Relaxed structures: Mg8YAg4

One point defect at a time was put into Mg8YAg4: Mg vacancy (14-fold site); Ag vacancy; Mg-on-Ag antisite. The perfect cell has 26 atoms. Its lattice was held, and the atoms relaxed.

Mg8YAg4 (C2/m), relaxed in r2SCAN:
{"group": "C2/m", "cell": {"a": 11.262, "b": 9.757, "c": 5.625, "beta": 119.96}, "sites": [["Ag", "4e", 0.25, 0.25, 0], ["Ag", "4f", 0.25, 0.25, 0.5], ["Mg", "4g", 0, 0.3428, 0], ["Mg", "4h", 0, 0.2135, 0.5], ["Mg", "4i", 0.1573, 0.5, 0.6575], ["Mg", "4i", 0.2137, 0, 0.7139], ["Y", "2a", 0, 0, 0]]}

Mg8YAg4 (C2/m), relaxed in PBEsol:
{"group": "C2/m", "cell": {"a": 11.191, "b": 9.698, "c": 5.584, "beta": 119.93}, "sites": [["Ag", "4e", 0.25, 0.25, 0], ["Ag", "4f", 0.25, 0.25, 0.5], ["Mg", "4g", 0, 0.3415, 0], ["Mg", "4h", 0, 0.2132, 0.5], ["Mg", "4i", 0.1586, 0.5, 0.6584], ["Mg", "4i", 0.2134, 0, 0.7131], ["Y", "2a", 0, 0, 0]]}

A neutral Mg vacancy (14-fold site) in Mg8YAg4 (C2/m), 26-atom cell, relaxed in r2SCAN:
25
Lattice="-4.8787 4.8787 2.8124 4.8787 4.8787 2.8124 4.8787 4.8787 -8.4371" pbc="T T T"
Mg 2.754 4.842 -5.645
Mg 4.844 6.918 -5.646
Ag 2.455 7.259 -4.219
Ag 7.279 7.291 -4.222
Ag 7.28 12.12 -4.234
Mg 2.196 9.76 -2.946
Mg 1.53 4.879 -2.812
Mg 0.021 7.715 -2.826
Mg 4.905 8.201 -2.778
Mg 4.891 11.308 -2.782
Ag 2.455 2.498 -1.406
Ag -2.409 7.291 -1.397
Ag 2.47 7.345 -1.415
Mg 0.012 3.328 -0.031
Mg 2.754 4.915 0.021
Mg 0.026 6.435 -0.035
Mg 4.9 6.921 0.013
Y 0.007 9.757 0
Mg 3.354 9.757 0
Ag 2.401 2.516 1.421
Ag 2.401 7.345 1.409
Y -4.849 4.879 2.812
Mg 1.377 4.879 2.812
Mg -0.034 7.718 2.834
Mg 2.196 9.754 2.946

A neutral Mg vacancy (14-fold site) in Mg8YAg4 (C2/m), 26-atom cell, relaxed in PBEsol:
25
Lattice="-4.8492 4.8492 2.792 4.8492 4.8492 2.792 4.8492 4.8492 -8.3761" pbc="T T T"
Mg 2.742 4.81 -5.605
Mg 4.813 6.881 -5.603
Ag 2.434 7.21 -4.19
Ag 7.237 7.242 -4.192
Ag 7.233 12.044 -4.201
Mg 2.187 9.702 -2.95
Mg 1.536 4.849 -2.792
Mg 0.02 7.67 -2.803
Mg 4.871 8.137 -2.764
Mg 4.857 11.249 -2.766
Ag 2.434 2.488 -1.394
Ag -2.399 7.243 -1.388
Ag 2.451 7.305 -1.404
Mg 0.008 3.299 -0.026
Mg 2.742 4.888 0.021
Mg 0.022 6.411 -0.028
Mg 4.87 6.878 0.011
Y 0.01 9.698 0
Mg 3.319 9.698 0
Ag 2.384 2.503 1.409
Ag 2.388 7.305 1.4
Y -4.813 4.849 2.792
Mg 1.386 4.849 2.792
Mg -0.036 7.667 2.811
Mg 2.187 9.695 2.95

A neutral Ag vacancy in Mg8YAg4 (C2/m), 26-atom cell, relaxed in r2SCAN:
25
Lattice="-4.8787 4.8787 2.8124 4.8787 4.8787 2.8124 4.8787 4.8787 -8.4371" pbc="T T T"
Mg 4.949 6.993 -5.665
Mg 2.835 4.888 -5.612
Mg 6.395 9.79 -5.576
Ag 2.439 2.439 -4.219
Ag 2.497 7.322 -4.202
Mg 1.538 4.853 -2.795
Y 4.879 4.879 -2.812
Mg 0.027 7.677 -2.803
Mg 4.919 8.23 -2.838
Mg 2.144 9.799 -2.84
Mg 4.925 11.289 -2.772
Ag 2.519 12.266 -1.503
Ag 2.439 7.318 -1.406
Ag 2.36 2.37 -1.309
Y 0 0 0
Mg -0.047 3.347 -0.04
Mg 2.735 4.837 0.028
Mg -0.041 6.406 0.025
Mg 4.851 6.959 -0.01
Mg 3.341 9.783 -0.017
Ag -2.439 2.439 1.406
Ag 2.382 7.314 1.39
Mg -1.516 4.846 2.763
Mg 2.044 9.748 2.8
Mg -0.07 7.643 2.852

A neutral Ag vacancy in Mg8YAg4 (C2/m), 26-atom cell, relaxed in PBEsol:
25
Lattice="-4.8492 4.8492 2.792 4.8492 4.8492 2.792 4.8492 4.8492 -8.3761" pbc="T T T"
Mg 2.82 4.86 -5.571
Mg 4.921 6.95 -5.627
Mg 6.371 9.725 -5.541
Ag 2.425 2.425 -4.188
Ag 2.479 7.279 -4.173
Mg 1.542 4.824 -2.776
Y 4.849 4.849 -2.792
Mg 0.027 7.635 -2.782
Mg 4.889 8.166 -2.815
Mg 2.128 9.744 -2.824
Mg 4.889 11.235 -2.757
Ag 2.501 12.191 -1.484
Ag 2.425 7.274 -1.396
Ag 2.348 2.357 -1.308
Y 0 0 0
Mg -0.04 3.312 -0.035
Mg 2.721 4.803 0.032
Mg -0.04 6.382 0.023
Mg 4.822 6.912 -0.01
Mg 3.307 9.724 -0.016
Ag -2.425 2.425 1.396
Ag 2.37 7.269 1.381
Mg -1.522 4.822 2.749
Mg -0.072 7.598 2.835
Mg 2.029 9.688 2.779

A neutral Mg-on-Ag antisite in Mg8YAg4 (C2/m), 26-atom cell, relaxed in r2SCAN:
26
Lattice="-4.8787 4.8787 2.8124 4.8787 4.8787 2.8124 4.8787 4.8787 -8.4371" pbc="T T T"
Mg 3.364 9.689 -5.66
Mg 2.793 4.847 -5.628
Mg 4.833 6.926 -5.595
Ag 2.439 2.439 -4.219
Ag 2.444 7.288 -4.205
Mg 1.536 4.867 -2.81
Y 4.879 4.879 -2.812
Mg -0.013 7.649 -2.81
Mg 4.888 8.214 -2.822
Mg 2.072 9.696 -2.787
Mg 4.944 11.267 -2.783
Ag 2.439 12.184 -1.45
Ag 2.44 2.452 -1.362
Ag 2.439 7.318 -1.406
Y 0 0 0
Mg -0.066 3.369 -0.029
Mg 2.807 4.94 -0.025
Mg -0.01 6.422 0.01
Mg 4.892 6.987 -0.003
Mg 3.343 9.769 -0.002
Ag -2.439 2.439 1.406
Mg 2.439 2.439 1.406
Ag 2.434 7.348 1.393
Mg 1.515 4.947 2.848
Mg 0.046 7.71 2.782
Mg 2.085 9.789 2.815

A neutral Mg-on-Ag antisite in Mg8YAg4 (C2/m), 26-atom cell, relaxed in PBEsol:
26
Lattice="-4.8492 4.8492 2.792 4.8492 4.8492 2.792 4.8492 4.8492 -8.3761" pbc="T T T"
Mg 2.779 4.817 -5.587
Mg 4.803 6.879 -5.554
Mg 3.332 9.627 -5.619
Ag 2.425 2.425 -4.188
Ag 2.43 7.244 -4.174
Mg 1.54 4.837 -2.79
Y 4.849 4.849 -2.792
Mg -0.013 7.606 -2.789
Mg 4.859 8.151 -2.8
Mg 2.055 9.638 -2.766
Mg 4.916 11.21 -2.762
Ag 2.427 2.439 -1.356
Ag 2.425 7.274 -1.396
Ag 2.422 12.109 -1.436
Y 0 0 0
Mg -0.067 3.337 -0.03
Mg 2.794 4.91 -0.026
Mg -0.01 6.397 0.008
Mg 4.863 6.942 -0.003
Mg 3.309 9.71 -0.002
Ag -2.425 2.425 1.396
Mg 2.425 2.425 1.396
Ag 2.419 7.304 1.382
Mg 1.517 4.92 2.827
Mg 0.046 7.669 2.762
Mg 2.07 9.73 2.795
